Relaxed structures: WSSe

The S and Se atoms of WSSe were arranged in different patterns on the sites that they share. All patterns used one cell of 12 atoms with 8 of these sites, and the atoms and the lattice relaxed.

WSSe (P-3m1), P-3m1 order with 14% unlike pairs, relaxed in PBE+D3(BJ) (VASP):
{"group": "P-3m1", "cell": {"a": 3.216, "c": 24.929}, "sites": [["S", "2d", "1/3", "2/3", 0.0584], ["S", "2d", "1/3", "2/3", 0.6917], ["Se", "2d", "1/3", "2/3", 0.1892], ["Se", "2d", "1/3", "2/3", 0.5609], ["W", "2d", "1/3", "2/3", 0.3701], ["W", "2d", "1/3", "2/3", 0.8798]]}

WSSe (P3m1), relaxed in PBE+D3(BJ) (VASP):
{"group": "P3m1", "cell": {"a": 3.215, "c": 24.914}, "sites": [["S", "1a", 0, 0, 0.1869], ["S", "1a", 0, 0, 0.3116], ["S", "1a", 0, 0, 0.6866], ["S", "1b", "1/3", "2/3", 0.9366], ["Se", "1a", 0, 0, 0.8175], ["Se", "1b", "1/3", "2/3", 0.0675], ["Se", "1b", "1/3", "2/3", 0.4304], ["Se", "1b", "1/3", "2/3", 0.5678], ["W", "1a", 0, 0, 0.4991], ["W", "1a", 0, 0, 0.9984], ["W", "1b", "1/3", "2/3", 0.2492], ["W", "1b", "1/3", "2/3", 0.7484]]}

WSSe (P-3m1), P-3m1 order with 0% unlike pairs, relaxed in PBE+D3(BJ) (VASP):
{"group": "P-3m1", "cell": {"a": 3.214, "c": 24.94}, "sites": [["S", "2d", "1/3", "2/3", 0.8168], ["S", "2d", "1/3", "2/3", 0.9414], ["Se", "2d", "1/3", "2/3", 0.3022], ["Se", "2d", "1/3", "2/3", 0.4395], ["W", "2d", "1/3", "2/3", 0.1209], ["W", "2d", "1/3", "2/3", 0.6292]]}
